Relaxed structures: TiMo2Ni9

A uniaxial stress strained TiMo2Ni9 along [0001]. Positive strain is tensile. The atoms and the rest of the lattice relaxed, so that the only stress is the imposed one.

TiMo2Ni9 (R3m), -1% uniaxial strain along [0001], relaxed in PBEsol (Quantum ESPRESSO):
{"group": "R3m", "cell": {"a": 5.029, "c": 18.685}, "sites": [["Mo", "3a", 0, 0, 0], ["Mo", "3a", 0, 0, 0.7821], ["Ni", "9b", 0.0029, 0.5015, 0.224], ["Ni", "9b", 0.1672, 0.3345, 0.3334], ["Ni", "9b", 0.1705, 0.3411, 0.1094], ["Ti", "3a", 0, 0, 0.2174]]}

TiMo2Ni9 (R3m), -0.5% uniaxial strain along [0001], relaxed in PBEsol (Quantum ESPRESSO):
{"group": "R3m", "cell": {"a": 5.022, "c": 18.779}, "sites": [["Mo", "3a", 0, 0, 0.0001], ["Mo", "3a", 0, 0, 0.2177], ["Ni", "9b", 0.0012, 0.5006, 0.9999], ["Ni", "9b", 0.0075, 0.5037, 0.224], ["Ni", "9b", 0.1681, 0.3362, 0.1093], ["Ti", "3a", 0, 0, 0.7827]]}

TiMo2Ni9 (R3m), +0.5% uniaxial strain along [0001], relaxed in PBEsol (Quantum ESPRESSO):
{"group": "R3m", "cell": {"a": 5.009, "c": 18.968}, "sites": [["Mo", "3a", 0, 0, 0.7826], ["Mo", "3a", 0, 0, 0.9998], ["Ni", "9b", 0.0028, 0.5014, 0.2242], ["Ni", "9b", 0.1673, 0.3346, 0.3336], ["Ni", "9b", 0.1701, 0.3402, 0.1091], ["Ti", "3a", 0, 0, 0.2171]]}

TiMo2Ni9 (R3m), +1% uniaxial strain along [0001], relaxed in PBEsol (Quantum ESPRESSO):
{"group": "R3m", "cell": {"a": 5.004, "c": 19.063}, "sites": [["Mo", "3a", 0, 0, 0.7828], ["Mo", "3a", 0, 0, 0.9998], ["Ni", "9b", 0.0027, 0.5013, 0.2243], ["Ni", "9b", 0.1673, 0.3346, 0.3336], ["Ni", "9b", 0.17, 0.34, 0.1089], ["Ti", "3a", 0, 0, 0.2169]]}

TiMo2Ni9 (R3m), +1% uniaxial strain along [0001], other dimensions held, relaxed in PBEsol (Quantum ESPRESSO):
{"group": "R3m", "cell": {"a": 5.016, "c": 19.063}, "sites": [["Mo", "3a", 0, 0, 0.0002], ["Mo", "3a", 0, 0, 0.2172], ["Ni", "9b", 0.0014, 0.5007, 0.9998], ["Ni", "9b", 0.0067, 0.5033, 0.2244], ["Ni", "9b", 0.1679, 0.3359, 0.109], ["Ti", "3a", 0, 0, 0.7831]]}
